Relaxed structures: LuH2

One point defect at a time was put into LuH2: H vacancy; Lu vacancy; H interstitial. The perfect cell has 24 atoms. Its lattice was held, and the atoms relaxed.

A neutral H vacancy in LuH2 (Fm-3m), 24-atom cell, relaxed in r2SCAN (VASP):
{"group": "F-43m", "cell": {"a": 10.007}, "sites": [["H", "4a", 0, 0, 0], ["H", "4b", 0, 0, 0.5], ["H", "4c", 0.25, 0.25, 0.25], ["H", "24f", 0, 0, 0.2503], ["H", "24g", 0.0023, 0.25, 0.25], ["Lu", "16e", 0.1249, 0.1249, 0.1249], ["Lu", "16e", 0.1251, 0.1251, 0.6251]]}

A neutral H vacancy in LuH2 (Fm-3m), 24-atom cell, relaxed in PBEsol (VASP):
{"group": "F-43m", "cell": {"a": 9.926}, "sites": [["H", "4a", 0, 0, 0], ["H", "4b", 0, 0, 0.5], ["H", "4c", 0.25, 0.25, 0.25], ["H", "24f", 0, 0, 0.2504], ["H", "24g", 0.0015, 0.25, 0.25], ["Lu", "16e", 0.1248, 0.1248, 0.6248], ["Lu", "16e", 0.1249, 0.3751, 0.3751]]}

A neutral Lu vacancy in LuH2 (Fm-3m), 24-atom cell, relaxed in r2SCAN (VASP):
{"group": "Fm-3m", "cell": {"a": 10.007}, "sites": [["H", "32f", 0.1226, 0.1226, 0.3774], ["H", "32f", 0.1353, 0.1353, 0.1353], ["Lu", "4b", 0, 0, 0.5], ["Lu", "24d", 0, 0.25, 0.25]]}

A neutral Lu vacancy in LuH2 (Fm-3m), 24-atom cell, relaxed in PBEsol (VASP):
{"group": "Fm-3m", "cell": {"a": 9.926}, "sites": [["H", "32f", 0.1227, 0.1227, 0.3773], ["H", "32f", 0.1332, 0.1332, 0.1332], ["Lu", "4b", 0, 0, 0.5], ["Lu", "24d", 0, 0.25, 0.25]]}

A neutral H interstitial in LuH2 (Fm-3m), 24-atom cell, relaxed in r2SCAN (VASP):
{"group": "Fm-3m", "cell": {"a": 10.007}, "sites": [["H", "4b", 0, 0, 0.5], ["H", "32f", 0.1249, 0.1249, 0.1249], ["H", "32f", 0.1281, 0.1281, 0.3719], ["Lu", "8c", 0.25, 0.25, 0.25], ["Lu", "24e", 0, 0, 0.2508]]}

A neutral H interstitial in LuH2 (Fm-3m), 24-atom cell, relaxed in PBEsol (VASP):
{"group": "Fm-3m", "cell": {"a": 9.926}, "sites": [["H", "4b", 0, 0, 0.5], ["H", "32f", 0.1249, 0.1249, 0.1249], ["H", "32f", 0.1277, 0.1277, 0.3723], ["Lu", "8c", 0.25, 0.25, 0.25], ["Lu", "24e", 0, 0, 0.251]]}
